Monoclinic Zr3TiCd2Au2 from first principles

Zr3TiCd2Au2 was derived from TiAu (P4/nmm) by making a 4 + 4 superlattice of Au and Cd (100) planes, then replacing 75% of the Ti by Zr in an ordered pattern.

r2SCAN: meta-GGA DFT (VASP), gave the structure
PBEsol: plane-wave DFT (GPAW), relaxed for itself
PET-OMat-S: machine-learned potential, relaxed for itself

Computing times, on virtual CPUs of a shared Intel Xeon server
Method | k-points | One run
r2SCAN (VASP) | 10×5×2 | not given
r2SCAN (GPAW) | 10×5×2 | 32 min on 8 CPUs
PBEsol (GPAW) | 10×5×2 | 4.1 min on 8 CPUs
PET-OMat-S | n/a | under 1 s on 1 CPU
One run is the wall time to compute the 16-atom cell from scratch, at fixed geometry with those k-points, plus any analysis of its bands, orbitals and charges, which differs between methods.

The density of states is a broadened average over interpolated bands, and can be 20% or more from the value at the Fermi level itself.

data_Zr3TiCd2Au2
_symmetry_space_group_name_H-M 'P21/m'
_symmetry_Int_Tables_number 11
_cell_length_a 6.399
_cell_length_b 3.382
_cell_length_c 14.908
_cell_angle_alpha 90
_cell_angle_beta 90.08
_cell_angle_gamma 90
loop_
_atom_site_label
_atom_site_fract_x
_atom_site_fract_y
_atom_site_fract_z
Zr1 0.1227 0.25 0.2925
Zr2 0.1256 0.25 0.5677
Ti1 0.1436 0.25 0.832
Zr3 0.1512 0.25 0.0599
Cd1 0.6289 0.25 0.2983
Cd2 0.6262 0.25 0.5692
Au1 0.3779 0.75 0.1822
Au2 0.6279 0.25 0.063

At 0 K, PET-OMat-S finds no imaginary vibration in a supercell of 32 atoms. Its r2SCAN energy of mixing from Ti2CdAu and Zr2CdAu in the P21/m structure is +7 meV/atom.

Formation energy (eV/atom): r2SCAN gives −0.305, PBEsol gives −0.305, PET-OMat-S gives −0.284
Volume per atom (Å³): r2SCAN gives 20.16, PBEsol gives 19.49, PET-OMat-S gives 20.45
Bulk modulus (GPa): PET-OMat-S gives 98
Density of states within 0.4 eV of E_F (states/eV per atom): r2SCAN gives 0.63, PBEsol gives 0.69

It has no band gap in r2SCAN, and the states at the Fermi level are mainly Zr d and Ti d.